Relaxed structures: W3S8O

Hydrostatic pressure was applied to W3S8O. The atoms and the lattice relaxed at each pressure.

W3S8O (Cmmm), relaxed in vdW-DF-cx (SIESTA):
{"group": "Cmmm", "cell": {"a": 9.063, "b": 15.638, "c": 4.418}, "sites": [["O", "2c", 0, 0.5, 0.5], ["S", "4f", 0.25, 0.25, 0.5], ["S", "4i", 0, 0.2091, 0], ["S", "8p", 0.1787, 0.3949, 0], ["W", "2b", 0, 0.5, 0], ["W", "4e", 0.25, 0.25, 0]]}

W3S8O (Cmmm), at 2 GPa, relaxed in r2SCAN (our DFT code):
{"group": "Cmmm", "cell": {"a": 9.025, "b": 15.562, "c": 4.394}, "sites": [["O", "2c", 0, 0.5, 0.5], ["S", "4f", 0.25, 0.25, 0.5], ["S", "4i", 0, 0.2083, 0], ["S", "8p", 0.1799, 0.3954, 0], ["W", "2b", 0, 0.5, 0], ["W", "4e", 0.25, 0.25, 0]]}

W3S8O (Cmmm), at 2 GPa, relaxed in PBEsol (our DFT code):
{"group": "Cmmm", "cell": {"a": 8.983, "b": 15.504, "c": 4.385}, "sites": [["O", "2c", 0, 0.5, 0.5], ["S", "4f", 0.25, 0.25, 0.5], ["S", "4i", 0, 0.2097, 0], ["S", "8p", 0.1788, 0.3948, 0], ["W", "2b", 0, 0.5, 0], ["W", "4e", 0.25, 0.25, 0]]}

W3S8O (Cmmm), at 2 GPa, relaxed in HSE06 (our DFT code):
{"group": "Cmmm", "cell": {"a": 8.997, "b": 15.516, "c": 4.375}, "sites": [["O", "2c", 0, 0.5, 0.5], ["S", "4f", 0.25, 0.25, 0.5], ["S", "4i", 0, 0.2087, 0], ["S", "8p", 0.1794, 0.3951, 0], ["W", "2b", 0, 0.5, 0], ["W", "4e", 0.25, 0.25, 0]]}

W3S8O (Cmmm), at 4 GPa, relaxed in r2SCAN (our DFT code):
{"group": "Cmmm", "cell": {"a": 8.951, "b": 15.444, "c": 4.368}, "sites": [["O", "2c", 0, 0.5, 0.5], ["S", "4f", 0.25, 0.25, 0.5], ["S", "4i", 0, 0.2065, 0], ["S", "8p", 0.1818, 0.396, 0], ["W", "2b", 0, 0.5, 0], ["W", "4e", 0.25, 0.25, 0]]}

W3S8O (Cmmm), at 4 GPa, relaxed in PBEsol (our DFT code):
{"group": "Cmmm", "cell": {"a": 8.907, "b": 15.383, "c": 4.359}, "sites": [["O", "2c", 0, 0.5, 0.5], ["S", "4f", 0.25, 0.25, 0.5], ["S", "4i", 0, 0.2078, 0], ["S", "8p", 0.181, 0.3955, 0], ["W", "2b", 0, 0.5, 0], ["W", "4e", 0.25, 0.25, 0]]}

W3S8O (Cmmm), at 4 GPa, relaxed in HSE06 (our DFT code):
{"group": "Cmmm", "cell": {"a": 8.927, "b": 15.404, "c": 4.35}, "sites": [["O", "2c", 0, 0.5, 0.5], ["S", "4f", 0.25, 0.25, 0.5], ["S", "4i", 0, 0.2071, 0], ["S", "8p", 0.1814, 0.3957, 0], ["W", "2b", 0, 0.5, 0], ["W", "4e", 0.25, 0.25, 0]]}

W3S8O (Cmmm), at 6 GPa, relaxed in r2SCAN (our DFT code):
{"group": "Cmmm", "cell": {"a": 8.882, "b": 15.336, "c": 4.344}, "sites": [["O", "2c", 0, 0.5, 0.5], ["S", "4f", 0.25, 0.25, 0.5], ["S", "4i", 0, 0.2045, 0], ["S", "8p", 0.1837, 0.3965, 0], ["W", "2b", 0, 0.5, 0], ["W", "4e", 0.25, 0.25, 0]]}

W3S8O (Cmmm), at 6 GPa, relaxed in PBEsol (our DFT code):
{"group": "Cmmm", "cell": {"a": 8.836, "b": 15.27, "c": 4.334}, "sites": [["O", "2c", 0, 0.5, 0.5], ["S", "4f", 0.25, 0.25, 0.5], ["S", "4i", 0, 0.2055, 0], ["S", "8p", 0.1832, 0.3962, 0], ["W", "2b", 0, 0.5, 0], ["W", "4e", 0.25, 0.25, 0]]}

W3S8O (Cmmm), at 6 GPa, relaxed in HSE06 (our DFT code):
{"group": "Cmmm", "cell": {"a": 8.859, "b": 15.298, "c": 4.328}, "sites": [["O", "2c", 0, 0.5, 0.5], ["S", "4f", 0.25, 0.25, 0.5], ["S", "4i", 0, 0.2053, 0], ["S", "8p", 0.1833, 0.3963, 0], ["W", "2b", 0, 0.5, 0], ["W", "4e", 0.25, 0.25, 0]]}

W3S8O (Cmmm), at 8 GPa, relaxed in r2SCAN (our DFT code):
{"group": "Cmmm", "cell": {"a": 8.816, "b": 15.234, "c": 4.322}, "sites": [["O", "2c", 0, 0.5, 0.5], ["S", "4f", 0.25, 0.25, 0.5], ["S", "4i", 0, 0.2024, 0], ["S", "8p", 0.1854, 0.397, 0], ["W", "2b", 0, 0.5, 0], ["W", "4e", 0.25, 0.25, 0]]}

W3S8O (Cmmm), at 8 GPa, relaxed in PBEsol (our DFT code):
{"group": "Cmmm", "cell": {"a": 8.766, "b": 15.164, "c": 4.312}, "sites": [["O", "2c", 0, 0.5, 0.5], ["S", "4f", 0.25, 0.25, 0.5], ["S", "4i", 0, 0.2028, 0], ["S", "8p", 0.1852, 0.3967, 0], ["W", "2b", 0, 0.5, 0], ["W", "4e", 0.25, 0.25, 0]]}

W3S8O (Cmmm), at 8 GPa, relaxed in HSE06 (our DFT code):
{"group": "Cmmm", "cell": {"a": 8.798, "b": 15.2, "c": 4.307}, "sites": [["O", "2c", 0, 0.5, 0.5], ["S", "4f", 0.25, 0.25, 0.5], ["S", "4i", 0, 0.2038, 0], ["S", "8p", 0.1853, 0.3969, 0], ["W", "2b", 0, 0.5, 0], ["W", "4e", 0.25, 0.25, 0]]}

W3S8O (Cmmm), at 8 GPa, relaxed in vdW-DF-cx (SIESTA):
{"group": "Cmmm", "cell": {"a": 8.77, "b": 15.186, "c": 4.321}, "sites": [["O", "2c", 0, 0.5, 0.5], ["S", "4f", 0.25, 0.25, 0.5], ["S", "4i", 0, 0.1993, 0], ["S", "8p", 0.1862, 0.397, 0], ["W", "2b", 0, 0.5, 0], ["W", "4e", 0.25, 0.25, 0]]}
